Relaxed structures: In4Ga3N2As5

In In4Ga3N2As5, every Ga atom was replaced by B or Al. Each began in the structure of In4Ga3N2As5, and the atoms and the lattice relaxed within its symmetry.

In4Ga3N2As5 (R3m), unstable to distortion according to a learned potential, relaxed in r2SCAN (VASP):
{"group": "R3m", "cell": {"a": 3.971, "c": 68.607}, "sites": [["As", "3a", 0, 0, 0.0111], ["As", "3a", 0, 0, 0.1344], ["As", "3a", 0, 0, 0.2901], ["As", "3a", 0, 0, 0.5692], ["As", "3a", 0, 0, 0.8485], ["Ga", "3a", 0, 0, 0.0986], ["Ga", "3a", 0, 0, 0.6906], ["Ga", "3a", 0, 0, 0.8129], ["In", "3a", 0, 0, 0.2522], ["In", "3a", 0, 0, 0.3939], ["In", "3a", 0, 0, 0.5312], ["In", "3a", 0, 0, 0.9732], ["N", "3a", 0, 0, 0.4253], ["N", "3a", 0, 0, 0.7188]]}

In4Ga3N2As5 (R3m), unstable to distortion according to a learned potential, relaxed in PBEsol (VASP):
{"group": "R3m", "cell": {"a": 3.952, "c": 68.702}, "sites": [["As", "3a", 0, 0, 0.0112], ["As", "3a", 0, 0, 0.1342], ["As", "3a", 0, 0, 0.2901], ["As", "3a", 0, 0, 0.5692], ["As", "3a", 0, 0, 0.8484], ["Ga", "3a", 0, 0, 0.0982], ["Ga", "3a", 0, 0, 0.6908], ["Ga", "3a", 0, 0, 0.8127], ["In", "3a", 0, 0, 0.2524], ["In", "3a", 0, 0, 0.394], ["In", "3a", 0, 0, 0.5313], ["In", "3a", 0, 0, 0.9735], ["N", "3a", 0, 0, 0.4253], ["N", "3a", 0, 0, 0.7188]]}

In4B3N2As5 (R3m), unstable to distortion according to a learned potential, relaxed in PBEsol (VASP):
{"group": "R3m", "cell": {"a": 3.127, "c": 84.396}, "sites": [["As", "3a", 0, 0, 0.0261], ["As", "3a", 0, 0, 0.1234], ["As", "3a", 0, 0, 0.2913], ["As", "3a", 0, 0, 0.5589], ["As", "3a", 0, 0, 0.8236], ["B", "3a", 0, 0, 0.099], ["B", "3a", 0, 0, 0.705], ["B", "3a", 0, 0, 0.7993], ["In", "3a", 0, 0, 0.2572], ["In", "3a", 0, 0, 0.4012], ["In", "3a", 0, 0, 0.5251], ["In", "3a", 0, 0, 0.9906], ["N", "3a", 0, 0, 0.4269], ["N", "3a", 0, 0, 0.7223]]}

In4Al3N2As5 (R3m), unstable to distortion according to a learned potential, relaxed in PBEsol (VASP):
{"group": "R3m", "cell": {"a": 3.935, "c": 68.637}, "sites": [["Al", "3a", 0, 0, 0.0978], ["Al", "3a", 0, 0, 0.6914], ["Al", "3a", 0, 0, 0.8125], ["As", "3a", 0, 0, 0.0116], ["As", "3a", 0, 0, 0.1336], ["As", "3a", 0, 0, 0.2903], ["As", "3a", 0, 0, 0.5693], ["As", "3a", 0, 0, 0.8483], ["In", "3a", 0, 0, 0.2527], ["In", "3a", 0, 0, 0.3936], ["In", "3a", 0, 0, 0.5314], ["In", "3a", 0, 0, 0.9739], ["N", "3a", 0, 0, 0.4252], ["N", "3a", 0, 0, 0.7186]]}

In4Al3N2As5 (R3m), held on the lattice of In4Ga3N2As5, relaxed in r2SCAN (VASP):
{"group": "R3m", "cell": {"a": 3.972, "c": 68.607}, "sites": [["Al", "3a", 0, 0, 0.1872], ["Al", "3a", 0, 0, 0.3089], ["Al", "3a", 0, 0, 0.9017], ["As", "3a", 0, 0, 0.1516], ["As", "3a", 0, 0, 0.4306], ["As", "3a", 0, 0, 0.7096], ["As", "3a", 0, 0, 0.866], ["As", "3a", 0, 0, 0.9884], ["In", "3a", 0, 0, 0.0265], ["In", "3a", 0, 0, 0.4687], ["In", "3a", 0, 0, 0.6065], ["In", "3a", 0, 0, 0.7476], ["N", "3a", 0, 0, 0.2818], ["N", "3a", 0, 0, 0.5748]]}

In4Al3N2As5 (R3m), held on the lattice of In4Ga3N2As5, relaxed in PBEsol (VASP):
{"group": "R3m", "cell": {"a": 3.952, "c": 68.701}, "sites": [["Al", "3a", 0, 0, 0.1874], ["Al", "3a", 0, 0, 0.3087], ["Al", "3a", 0, 0, 0.9022], ["As", "3a", 0, 0, 0.1517], ["As", "3a", 0, 0, 0.4307], ["As", "3a", 0, 0, 0.7097], ["As", "3a", 0, 0, 0.8663], ["As", "3a", 0, 0, 0.9884], ["In", "3a", 0, 0, 0.0262], ["In", "3a", 0, 0, 0.4686], ["In", "3a", 0, 0, 0.6064], ["In", "3a", 0, 0, 0.7474], ["N", "3a", 0, 0, 0.2815], ["N", "3a", 0, 0, 0.5749]]}
